AuAsO2 (C2/m)

This crystal was modelled from AuBiO2 (C2/m) by replacing Bi by As.

How was it computed?
Structure relaxed by PBEsol in the program VASP. Also run on that structure: the hybrid HSE06 (VASP) and r2SCAN (VASP). Relaxed separately: the machine-learned potential SevenNet-l3i5.

Computing times, on virtual CPUs of a shared Intel Xeon server
Method | k-points | One run
PBEsol (VASP) | 12×12×6 | 2.8 min on 4 CPUs
r2SCAN (VASP) | 12×12×6 | 5.3 min on 6 CPUs
HSE06 (VASP) | 7×7×4 | 2.7 h on 16 CPUs
SevenNet-l3i5 | n/a | under 1 s on 1 CPU
One run is the wall time to compute the 8-atom cell from scratch, at fixed geometry with those k-points, plus any analysis of its bands, orbitals and charges, which differs between methods.

Where are the atoms?
The crystal is monoclinic (C2/m). Its primitive cell in fractional coordinates:
a, b, c = 6.313, 6.313, 6.328 Å; α, β, γ = 96.67°, 96.67°, 28.06°
O 0.1589 0.1589 0.1393
O 0.8411 0.8411 0.8607
O 0.3352 0.3352 0.5013
O 0.6648 0.6648 0.4987
Au 0 0 0
Au 0.5 0.5 0.5
As 0.2574 0.2574 0.731
As 0.7426 0.7426 0.269

As has 5 O at 1.83 to 2.32 Å.

What is known of its stability?
At 0 K, SevenNet-l3i5 finds it unstable against strain.

What does the calculation predict?
Property | Method and value
Band gap (eV) | PBEsol gives 0.80, HSE06 gives 1.85, r2SCAN gives 1.19
Formation energy (eV/atom) | PBEsol gives −0.642, SevenNet-l3i5 gives −0.623
Volume per atom (Å³) | PBEsol gives 14.72, SevenNet-l3i5 gives 15.41
Harmonic-mean electron mass (m_e) | PBEsol gives 0.382, r2SCAN gives 0.414
Harmonic-mean hole mass (m_e) | PBEsol gives 0.51, r2SCAN gives 0.55

In PBEsol the gap is indirect; the valence edge is mainly Au d.